Relaxed structures: Pb3Mg2Se5

Biaxial strain was applied to Pb3Mg2Se5 in the (11-20) plane. Positive strain is tensile. Indices refer to the conventional cell of the ordered crystal (R-3m). The atoms and the rest of the lattice relaxed, so that the only stress is the imposed one.

Pb3Mg2Se5 (R-3m), relaxed in HSE06 (VASP):
{"group": "R-3m", "cell": {"a": 4.144, "c": 51.729}, "sites": [["Mg", "6c", 0, 0, 0.304], ["Pb", "3b", 0, 0, 0.5], ["Pb", "6c", 0, 0, 0.0944], ["Se", "3a", 0, 0, 0], ["Se", "6c", 0, 0, 0.2028], ["Se", "6c", 0, 0, 0.3907]]}

Pb3Mg2Se5 (R-3m), -1% biaxial strain in the (11-20) plane, relaxed in HSE06 (VASP):
{"group": "C2/m", "cell": {"a": 7.107, "b": 4.182, "c": 17.234, "beta": 97.9}, "sites": [["Mg", "4i", 0.1988, 0.5, 0.088], ["Pb", "2d", 0, 0.5, 0.5], ["Pb", "4i", 0.0971, 0, 0.283], ["Se", "2a", 0, 0, 0], ["Se", "4i", 0.1047, 0.5, 0.8281], ["Se", "4i", 0.2012, 0, 0.6085]]}

Pb3Mg2Se5 (R-3m), -1% biaxial strain in the (11-20) plane, relaxed in PBEsol (Quantum ESPRESSO):
{"group": "C2/m", "cell": {"a": 7.059, "b": 4.154, "c": 17.097, "beta": 97.91}, "sites": [["Mg", "4i", 0.1988, 0.5, 0.0886], ["Pb", "2d", 0, 0.5, 0.5], ["Pb", "4i", 0.0972, 0, 0.2838], ["Se", "2a", 0, 0, 0], ["Se", "4i", 0.105, 0.5, 0.8274], ["Se", "4i", 0.2013, 0, 0.6082]]}

Pb3Mg2Se5 (R-3m), -1% biaxial strain in the (11-20) plane, relaxed in r2SCAN (VASP):
{"group": "C2/m", "cell": {"a": 7.11, "b": 4.184, "c": 17.32, "beta": 97.86}, "sites": [["Mg", "4i", 0.199, 0.5, 0.0881], ["Pb", "2d", 0, 0.5, 0.5], ["Pb", "4i", 0.0974, 0, 0.2832], ["Se", "2a", 0, 0, 0], ["Se", "4i", 0.1047, 0.5, 0.8285], ["Se", "4i", 0.2011, 0, 0.6085]]}

Pb3Mg2Se5 (R-3m), +1% biaxial strain in the (11-20) plane, relaxed in HSE06 (VASP):
{"group": "C2/m", "cell": {"a": 7.25, "b": 4.109, "c": 17.582, "beta": 97.9}, "sites": [["Mg", "4i", 0.1931, 0.5, 0.0881], ["Pb", "2d", 0, 0.5, 0.5], ["Pb", "4i", 0.0916, 0, 0.2832], ["Se", "2a", 0, 0, 0], ["Se", "4i", 0.1143, 0.5, 0.8278], ["Se", "4i", 0.2045, 0, 0.6083]]}

Pb3Mg2Se5 (R-3m), +1% biaxial strain in the (11-20) plane, relaxed in PBEsol (Quantum ESPRESSO):
{"group": "C2/m", "cell": {"a": 7.202, "b": 4.081, "c": 17.443, "beta": 97.91}, "sites": [["Mg", "4i", 0.1936, 0.5, 0.0887], ["Pb", "2d", 0, 0.5, 0.5], ["Pb", "4i", 0.092, 0, 0.2841], ["Se", "2a", 0, 0, 0], ["Se", "4i", 0.1133, 0.5, 0.8269], ["Se", "4i", 0.2042, 0, 0.6081]]}

Pb3Mg2Se5 (R-3m), +1% biaxial strain in the (11-20) plane, relaxed in r2SCAN (VASP):
{"group": "C2/m", "cell": {"a": 7.254, "b": 4.11, "c": 17.67, "beta": 97.86}, "sites": [["Mg", "4i", 0.1929, 0.5, 0.0882], ["Pb", "2d", 0, 0.5, 0.5], ["Pb", "4i", 0.0915, 0, 0.2833], ["Se", "2a", 0, 0, 0], ["Se", "4i", 0.1145, 0.5, 0.8282], ["Se", "4i", 0.2046, 0, 0.6084]]}

Pb3Mg2Se5 (R-3m), +2% biaxial strain in the (11-20) plane, relaxed in HSE06 (VASP):
{"group": "C2/m", "cell": {"a": 7.322, "b": 4.075, "c": 17.756, "beta": 97.9}, "sites": [["Mg", "4i", 0.1903, 0.5, 0.0882], ["Pb", "2d", 0, 0.5, 0.5], ["Pb", "4i", 0.0891, 0, 0.2834], ["Se", "2a", 0, 0, 0], ["Se", "4i", 0.1194, 0.5, 0.8275], ["Se", "4i", 0.2062, 0, 0.6083]]}

Pb3Mg2Se5 (R-3m), +2% biaxial strain in the (11-20) plane, relaxed in PBEsol (Quantum ESPRESSO):
{"group": "C2/m", "cell": {"a": 7.273, "b": 4.047, "c": 17.615, "beta": 97.91}, "sites": [["Mg", "4i", 0.1908, 0.5, 0.0888], ["Pb", "2d", 0, 0.5, 0.5], ["Pb", "4i", 0.0894, 0, 0.2843], ["Se", "2a", 0, 0, 0], ["Se", "4i", 0.1177, 0.5, 0.8266], ["Se", "4i", 0.2058, 0, 0.608]]}

Pb3Mg2Se5 (R-3m), +2% biaxial strain in the (11-20) plane, relaxed in r2SCAN (VASP):
{"group": "C2/m", "cell": {"a": 7.325, "b": 4.076, "c": 17.845, "beta": 97.86}, "sites": [["Mg", "4i", 0.1897, 0.5, 0.0882], ["Pb", "2d", 0, 0.5, 0.5], ["Pb", "4i", 0.0886, 0, 0.2835], ["Se", "2a", 0, 0, 0], ["Se", "4i", 0.1198, 0.5, 0.8279], ["Se", "4i", 0.2064, 0, 0.6084]]}

Pb3Mg2Se5 (R-3m), +2% biaxial strain in the (11-20) plane, other dimensions held, relaxed in HSE06 (VASP):
{"group": "C2/m", "cell": {"a": 7.322, "b": 4.144, "c": 17.756, "beta": 97.9}, "sites": [["Mg", "4i", 0.1929, 0.5, 0.0884], ["Pb", "2d", 0, 0.5, 0.5], ["Pb", "4i", 0.0916, 0, 0.2836], ["Se", "2a", 0, 0, 0], ["Se", "4i", 0.1149, 0.5, 0.8272], ["Se", "4i", 0.2047, 0, 0.6081]]}

Pb3Mg2Se5 (R-3m), +2% biaxial strain in the (11-20) plane, other dimensions held, relaxed in PBEsol (Quantum ESPRESSO):
{"group": "C2/m", "cell": {"a": 7.273, "b": 4.117, "c": 17.615, "beta": 97.91}, "sites": [["Mg", "4i", 0.1934, 0.5, 0.0891], ["Pb", "2d", 0, 0.5, 0.5], ["Pb", "4i", 0.0919, 0, 0.2846], ["Se", "2a", 0, 0, 0], ["Se", "4i", 0.1137, 0.5, 0.8263], ["Se", "4i", 0.2043, 0, 0.6078]]}

Pb3Mg2Se5 (R-3m), +2% biaxial strain in the (11-20) plane, other dimensions held, relaxed in r2SCAN (VASP):
{"group": "C2/m", "cell": {"a": 7.325, "b": 4.146, "c": 17.845, "beta": 97.86}, "sites": [["Mg", "4i", 0.1927, 0.5, 0.0885], ["Pb", "2d", 0, 0.5, 0.5], ["Pb", "4i", 0.0915, 0, 0.2838], ["Se", "2a", 0, 0, 0], ["Se", "4i", 0.115, 0.5, 0.8276], ["Se", "4i", 0.2047, 0, 0.6082]]}
